LiGaSSe (P-3m1)

This crystal was derived from InGaSSe (P-3m1; itself made from InSe by substitution) by replacing In by Li.

VASP relaxed the cell in PBE+D3(BJ), with PBE PAW potentials (Li_sv, S, Ga_d, Se), a 520 eV cutoff, Gaussian smearing of 0.1 eV.

Computing times, on virtual CPUs of a shared server
Method | k-points | One run
PBE+D3(BJ) (VASP) | 12×12×3 | 4.6 min on 1 CPU
One run is the wall time to compute the 8-atom cell from scratch, at fixed geometry with those k-points, plus any analysis of its bands, orbitals and charges, which differs between methods.

A machine-learned potential finds that this structure, once disturbed, distorts and gains at least 508 meV per atom. The density of states is a broadened average over interpolated bands, and can be 20% or more from the value at the Fermi level itself. The formation energy's elemental references include the S8 molecule. A review of the runs doubts the formation energy, volume per atom, band gap and density of states, as the cell's symmetry or starting geometry may have kept it from a lower structure.

Property | PBE+D3(BJ)
Formation energy (eV/atom) | −0.262
Volume per atom (Å³) | 21.18
Density of states at E_F (states/eV per atom) | 0.85

It has no band gap in PBE+D3(BJ), and the states at the Fermi level are mainly Se p and S p.

The crystal is trigonal (P-3m1). Its primitive cell in POSCAR format:
LiGaSSe
1.0
3.5976 0 0
-1.7988 3.1156 0
0 0 15.1179
S Ga Se Li
2 2 2 2
Direct
0.6667 0.3333 0.5863
0.3333 0.6667 0.4137
0.6667 0.3333 0.3389
0.3333 0.6667 0.6611
0.3333 0.6667 0.0682
0.6667 0.3333 0.9318
0.3333 0.6667 0.837
0.6667 0.3333 0.163